Relaxed structures: Au2InGa2

One point defect at a time was put into Au2InGa2: Au-on-Ga antisite; Au-on-In antisite. The perfect cell has 30 atoms. Its lattice was held, and the atoms relaxed.

Au2InGa2 (P63/mmc), relaxed in r2SCAN (VASP):
{"group": "P6_3/mmc", "cell": {"a": 4.234, "c": 13.008}, "sites": [["Au", "4f", "1/3", "2/3", 0.6377], ["Ga", "4f", "1/3", "2/3", 0.0631], ["In", "2b", 0, 0, 0.25]]}

A neutral Au-on-Ga antisite in Au2InGa2 (P63/mmc), 30-atom cell, relaxed in r2SCAN (VASP):
{"group": "P31m", "cell": {"a": 7.333, "c": 13.008}, "sites": [["Au", "1a", 0, 0, 0.1313], ["Au", "1a", 0, 0, 0.3473], ["Au", "1a", 0, 0, 0.5571], ["Au", "2b", "1/3", "2/3", 0.1384], ["Au", "2b", "1/3", "2/3", 0.3635], ["Au", "3c", 0, 0.3389, 0.8641], ["Au", "3c", 0, 0.3528, 0.6424], ["Ga", "1a", 0, 0, 0.9335], ["Ga", "2b", "1/3", "2/3", 0.5611], ["Ga", "2b", "1/3", "2/3", 0.9376], ["Ga", "3c", 0, 0.3221, 0.4415], ["Ga", "3c", 0, 0.3354, 0.0636], ["In", "3c", 0, 0.662, 0.249], ["In", "3c", 0, 0.681, 0.7494]]}

A neutral Au-on-Ga antisite in Au2InGa2 (P63/mmc), 30-atom cell, relaxed in PBE (GPAW):
{"group": "P31m", "cell": {"a": 7.466, "c": 13.127}, "sites": [["Au", "1a", 0, 0, 0.1312], ["Au", "1a", 0, 0, 0.3474], ["Au", "1a", 0, 0, 0.5593], ["Au", "2b", "1/3", "2/3", 0.1387], ["Au", "2b", "1/3", "2/3", 0.3639], ["Au", "3c", 0, 0.6471, 0.6422], ["Au", "3c", 0, 0.6614, 0.8639], ["Ga", "1a", 0, 0, 0.9318], ["Ga", "2b", "1/3", "2/3", 0.5632], ["Ga", "2b", "1/3", "2/3", 0.9358], ["Ga", "3c", 0, 0.6647, 0.0655], ["Ga", "3c", 0, 0.6786, 0.4397], ["In", "3c", 0, 0.3186, 0.7485], ["In", "3c", 0, 0.3381, 0.2493]]}

A neutral Au-on-In antisite in Au2InGa2 (P63/mmc), 30-atom cell, relaxed in r2SCAN (VASP):
{"group": "P-62m", "cell": {"a": 7.333, "c": 13.008}, "sites": [["Au", "1a", 0, 0, 0], ["Au", "6i", 0, 0.331, 0.1129], ["Au", "6i", 0, 0.6662, 0.3867], ["Ga", "6i", 0, 0.3333, 0.3139], ["Ga", "6i", 0, 0.6659, 0.1837], ["In", "1b", 0, 0, 0.5], ["In", "2c", "1/3", "2/3", 0], ["In", "2d", "1/3", "2/3", 0.5]]}

A neutral Au-on-In antisite in Au2InGa2 (P63/mmc), 30-atom cell, relaxed in PBE (GPAW):
{"group": "P-62m", "cell": {"a": 7.466, "c": 13.127}, "sites": [["Au", "1a", 0, 0, 0], ["Au", "6i", 0, 0.3333, 0.3865], ["Au", "6i", 0, 0.6672, 0.1128], ["Ga", "6i", 0, 0.332, 0.1812], ["Ga", "6i", 0, 0.6661, 0.3159], ["In", "1b", 0, 0, 0.5], ["In", "2c", "1/3", "2/3", 0], ["In", "2d", "1/3", "2/3", 0.5]]}
